Ba5Ga5Si (P-6m2)

This crystal was derived from Ba5Ga5Sn (P-6m2) by replacing Sn by Si.

Method
VASP relaxed the cell in r2SCAN, with PBE PAW potentials (Si, Ga_d, Ba_sv_GW), a 520 eV cutoff, Gaussian smearing of 0.1 eV. A copy was also relaxed with PBEsol (GPAW), the machine-learned potential PET-OMAD-S and N12 (VASP).

Computing times, on virtual CPUs of a shared Intel Xeon server
Method | k-points | One run
r2SCAN (VASP) | 7×7×3 | not given
PBEsol (GPAW) | 7×7×3 | 2.1 min on 2 CPUs
N12 (VASP) | 7×7×3 | not given
PET-OMAD-S | n/a | under 1 s on 1 CPU
One run is the wall time to compute the 11-atom cell from scratch, at fixed geometry with those k-points, plus any analysis of its bands, orbitals and charges, which differs between methods.

N12 is a nonseparable gradient functional of the Minnesota family, fitted to molecules and solids. The density of states is a broadened average over interpolated bands, and can be 20% or more from the value at the Fermi level itself.

Properties
Formation energy (eV/atom): r2SCAN gives −0.502, PBEsol gives −0.437, PET-OMAD-S gives −0.428, N12 gives −0.375
Volume per atom (Å³): r2SCAN gives 30.12, PBEsol gives 29.05, PET-OMAD-S gives 28.65, N12 gives 28.54
Bulk modulus (GPa): PET-OMAD-S gives 31
Density of states within 0.4 eV of E_F (states/eV per atom): r2SCAN gives 0.37, PBEsol gives 0.46, N12 gives 0.45

It has no band gap in r2SCAN, and the states at the Fermi level are mainly Ga p and Ba d.

Stability
At 0 K, PET-OMAD-S finds no imaginary vibration in a supercell of 44 atoms.

Structure
The crystal is hexagonal, P-6m2 (No. 187), with a = 5.992 Å, c = 10.653 Å. Its sites are Ga 2i (2/3, 1/3, 0.3319), 3k (0.0390, 0.5195, 1/2); Si 1a (0, 0, 0); Ba 1e (2/3, 1/3, 0), 2g (0, 0, 0.3250), 2h (1/3, 2/3, 0.2018).